Relaxed structures: Pd5Pb

In Pd5Pb, every Pd atom was replaced by Ni, Rh or Au. Each began in the structure of Pd5Pb, and the atoms and the lattice relaxed within its symmetry.

Pd5Pb (R32), relaxed in PBEsol (our DFT code):
{"group": "R32", "cell": {"a": 4.849, "c": 13.944}, "sites": [["Pb", "3b", 0, 0, 0.5], ["Pd", "6c", 0, 0, 0.1665], ["Pd", "9d", 0, 0.6706, 0]]}

Pd5Pb (R32), relaxed in AM05 (VASP):
{"group": "R32", "cell": {"a": 4.838, "c": 13.913}, "sites": [["Pb", "3b", 0, 0, 0.5], ["Pd", "6c", 0, 0, 0.1664], ["Pd", "9d", 0, 0.6702, 0]]}

Pd5Pb (R32), relaxed in OFR2 (VASP):
{"group": "R32", "cell": {"a": 4.856, "c": 13.983}, "sites": [["Pb", "3b", 0, 0, 0.5], ["Pd", "6c", 0, 0, 0.1664], ["Pd", "9d", 0, 0.6705, 0]]}

Ni5Pb (R32), spin-polarized, relaxed in AM05 (VASP):
{"group": "R32", "cell": {"a": 4.459, "c": 12.707}, "sites": [["Ni", "6c", 0, 0, 0.1679], ["Ni", "9d", 0, 0.6806, 0], ["Pb", "3b", 0, 0, 0.5]]}

Ni5Pb (R32), spin-polarized, relaxed in HSE06 (our DFT code) (doubtful):
{"group": "R32", "cell": {"a": 4.549, "c": 13.284}, "sites": [["Ni", "6c", 0, 0, 0.1647], ["Ni", "9d", 0, 0.6742, 0], ["Pb", "3b", 0, 0, 0.5]]}

Rh5Pb (R32), relaxed in AM05 (VASP):
{"group": "R32", "cell": {"a": 4.784, "c": 13.367}, "sites": [["Pb", "3b", 0, 0, 0.5], ["Rh", "6c", 0, 0, 0.1707], ["Rh", "9d", 0, 0.6788, 0]]}

Rh5Pb (R32), relaxed in r2SCAN (our DFT code):
{"group": "R32", "cell": {"a": 4.827, "c": 13.503}, "sites": [["Pb", "3b", 0, 0, 0.5], ["Rh", "6c", 0, 0, 0.1713], ["Rh", "9d", 0, 0.6801, 0]]}

Rh5Pb (R32), relaxed in HSE06 (our DFT code):
{"group": "R32", "cell": {"a": 4.805, "c": 13.406}, "sites": [["Pb", "3b", 0, 0, 0.5], ["Rh", "6c", 0, 0, 0.1725], ["Rh", "9d", 0, 0.6821, 0]]}

Au5Pb (R32), unstable to distortion according to a learned potential, relaxed in AM05 (VASP):
{"group": "R32", "cell": {"a": 5.138, "c": 14.501}, "sites": [["Au", "6c", 0, 0, 0.1744], ["Au", "9d", 0, 0.6808, 0], ["Pb", "3b", 0, 0, 0.5]]}

Au5Pb (R32), unstable to distortion according to a learned potential, relaxed in r2SCAN (our DFT code):
{"group": "R32", "cell": {"a": 5.214, "c": 14.664}, "sites": [["Au", "6c", 0, 0, 0.1759], ["Au", "9d", 0, 0.6831, 0], ["Pb", "3b", 0, 0, 0.5]]}

Au5Pb (R32), unstable to distortion according to a learned potential, relaxed in OFR2 (VASP):
{"group": "R32", "cell": {"a": 5.17, "c": 14.565}, "sites": [["Au", "6c", 0, 0, 0.1755], ["Au", "9d", 0, 0.6825, 0], ["Pb", "3b", 0, 0, 0.5]]}

Au5Pb (R32), unstable to distortion according to a learned potential, relaxed in HSE06 (our DFT code):
{"group": "R32", "cell": {"a": 5.188, "c": 14.775}, "sites": [["Au", "6c", 0, 0, 0.1739], ["Au", "9d", 0, 0.6794, 0], ["Pb", "3b", 0, 0, 0.5]]}

Ni5Pb (R32), held on the lattice of Pd5Pb, spin-polarized, relaxed in PBEsol (our DFT code):
{"group": "R32", "cell": {"a": 4.849, "c": 13.944}, "sites": [["Ni", "6c", 0, 0, 0.1568], ["Ni", "9d", 0, 0.6995, 0], ["Pb", "3b", 0, 0, 0.5]]}

Ni5Pb (R32), held on the lattice of Pd5Pb, spin-polarized, relaxed in AM05 (VASP):
{"group": "R32", "cell": {"a": 4.837, "c": 13.914}, "sites": [["Ni", "6c", 0, 0, 0.159], ["Ni", "9d", 0, 0.6974, 0], ["Pb", "3b", 0, 0, 0.5]]}

Ni5Pb (R32), held on the lattice of Pd5Pb, spin-polarized, relaxed in r2SCAN (our DFT code) (doubtful):
{"group": "R32", "cell": {"a": 4.89, "c": 14.057}, "sites": [["Ni", "6c", 0, 0, 0.1534], ["Ni", "9d", 0, 0.7102, 0], ["Pb", "3b", 0, 0, 0.5]]}
